Relaxed structures: PbAs2Se2Te2

One point defect at a time was put into PbAs2Se2Te2: As-on-Pb antisite; As vacancy. The perfect cell has 28 atoms. Its lattice was held, and the atoms relaxed.

A neutral As-on-Pb antisite in PbAs2Se2Te2 (R-3m), 28-atom cell, relaxed in rVV10 (our DFT code):
28
Lattice="8.3019 0 0 -4.151 -7.1897 0 4.151 2.3966 -13.3876" pbc="T T T"
Pb 4.149 -4.772 -13.274
Pb 2.095 -1.216 -13.274
Pb 6.202 -1.216 -13.274
Se 2.037 -3.62 -11.52
Se 6.261 -3.62 -11.52
Se 4.149 0.048 -11.528
Se 8.3 -0.003 -11.442
As 4.149 -2.409 -9.968
As 8.3 -2.385 -9.734
As 6.236 1.186 -9.741
As 10.364 1.186 -9.741
Te -0.002 -4.797 -8.179
Te 4.149 -4.765 -8.235
Te 2.1 -1.217 -8.231
Te 6.198 -1.217 -8.231
Te 2.05 -3.612 -5.183
Te 6.248 -3.612 -5.183
Te 4.149 0.021 -5.179
Te 8.3 0 -5.203
As 4.149 -2.403 -3.797
As -2.086 -5.999 -3.572
As 2.082 -5.999 -3.572
As -0.002 -2.396 -3.571
Se -0.002 -4.793 -1.924
Se 4.149 -4.988 -1.807
Se 1.905 -1.104 -1.807
Se 6.392 -1.104 -1.807
As 8.3 -0.006 -0.458

A neutral As vacancy in PbAs2Se2Te2 (R-3m), 28-atom cell, relaxed in rVV10 (our DFT code):
{"group": "R3m", "cell": {"a": 8.302, "c": 40.163}, "sites": [["As", "3a", 0, 0, 0.5843], ["As", "9b", 0.01, 0.505, 0.4285], ["As", "9b", 0.1696, 0.3391, 0.9051], ["Pb", "3a", 0, 0, 0.0054], ["Pb", "9b", 0.0041, 0.502, 0.0018], ["Se", "3a", 0, 0, 0.2826], ["Se", "3a", 0, 0, 0.7153], ["Se", "9b", 0.0018, 0.5009, 0.7129], ["Se", "9b", 0.0093, 0.5047, 0.2841], ["Te", "3a", 0, 0, 0.1329], ["Te", "3a", 0, 0, 0.864], ["Te", "9b", 0.009, 0.5045, 0.1304], ["Te", "9b", 0.1673, 0.3346, 0.2012]]}

A neutral As vacancy in PbAs2Se2Te2 (R-3m), 28-atom cell, relaxed in LDA (CP2K):
{"group": "R3m", "cell": {"a": 8.023, "c": 39.024}, "sites": [["As", "3a", 0, 0, 0.9195], ["As", "9b", 0.1679, 0.3359, 0.2582], ["As", "9b", 0.172, 0.3439, 0.407], ["Pb", "3a", 0, 0, 0.4956], ["Pb", "9b", 0.1685, 0.337, 0.8323], ["Se", "3a", 0, 0, 0.2152], ["Se", "3a", 0, 0, 0.785], ["Se", "9b", 0.168, 0.336, 0.5484], ["Se", "9b", 0.1684, 0.3368, 0.1214], ["Te", "3a", 0, 0, 0.3683], ["Te", "3a", 0, 0, 0.6344], ["Te", "9b", 0.0014, 0.5007, 0.6309], ["Te", "9b", 0.172, 0.344, 0.7035]]}
